Tetragonal FePt4PdSb from first principles

FePt4PdSb was derived from FePt4PdP (P4/mmm) by replacing P by Sb.

How was it computed?
PBEsol: plane-wave DFT (VASP), gave the structure
SevenNet-0: machine-learned potential, relaxed for itself

Computing times, on virtual CPUs of a shared Intel Xeon server
Method | k-points | One run
PBEsol (VASP) | 8×8×2 | not given
r2SCAN (VASP) | 8×8×2 | not given
SevenNet-0 | n/a | under 1 s on 1 CPU
PBEsol+DMFT (w2dynamics) | 10×10×6 | 13 min on 8 CPUs
One run is the wall time to compute the 14-atom cell from scratch, at fixed geometry with those k-points, plus any analysis of its bands, orbitals and charges, which differs between methods. DMFT's k-points and times are for primitive cells, which can have fewer atoms, and one run covers its bands and all the iterations of its loop.

The anisotropy is the energy with the spins across an axis, as a mean over such directions, less that with them along it. Here that axis is the magnetic structure's main axis of symmetry. It is the spin-orbit part alone, with no dipolar or shape energy, for a perfectly ordered crystal at 0 K, from the magnetic force theorem on a finer k-mesh than the one listed (in the first method, 17×17×4). In tests on 17 metals, PBEsol gave the measured sign for 16, but came within a factor of two for only 10. Bulk FePt4PdSb was computed with one antiparallel order, which can lower its symmetry. At its relaxed geometry under PBEsol, the parallel order ends about 95 meV per magnetic atom higher, and no other order was tried.

What does the calculation predict?
Method | Formation energy (eV/atom) | Volume per atom (Å³) | Magnetocrystalline anisotropy (positive for an easy axis), in meV/atom | Magnetocrystalline anisotropy per volume (positive for an easy axis), in MJ/m³
PBEsol | −0.229 | 16.27 | −0.113 | −1.11
SevenNet-0 | −0.199 | 17.15 | n/a | n/a

It has no band gap in PBEsol, and the states at the Fermi level are mainly Fe d and Pt d. With levels on about a quarter more k-points along each axis than its usual fine mesh, PBEsol gives a magnetocrystalline anisotropy (positive for an easy axis) of −0.103 meV/atom. Dynamical mean-field theory (PBEsol+DMFT in w2dynamics; U = 6.6 eV and J = 0.82 eV on Fe d; U = 5.1 eV and J = 0.7 eV on Pd d; a static U of 2 eV on Sb p) describes the paramagnet at 600 K. Such results depend on U and J, and some true Mott insulators stay metals. The paramagnet is a bad metal, in which d electrons of Fe scatter too strongly to form quasiparticles, so it has no mass enhancement. It has unscreened d moments of up to 3.0 μB.

What is known of its stability?
At 0 K, SevenNet-0 finds no imaginary vibration in a supercell of 56 atoms.

Where are the atoms?
The crystal is tetragonal (P4/mmm). Its 14-atom cell in fractional coordinates:
a, b, c = 3.898, 3.898, 14.99 Å; α, β, γ = 90°, 90°, 90°
Sb 0.5 0.5 0.25
Sb 0.5 0.5 0.75
Fe 0 0 0
Fe 0 0 0.5
Pd 0.5 0.5 0
Pd 0.5 0.5 0.5
Pt 0 0.5 0.1256
Pt 0 0.5 0.3744
Pt 0.5 0 0.1256
Pt 0.5 0 0.3744
Pt 0 0.5 0.6256
Pt 0 0.5 0.8744
Pt 0.5 0 0.6256
Pt 0.5 0 0.8744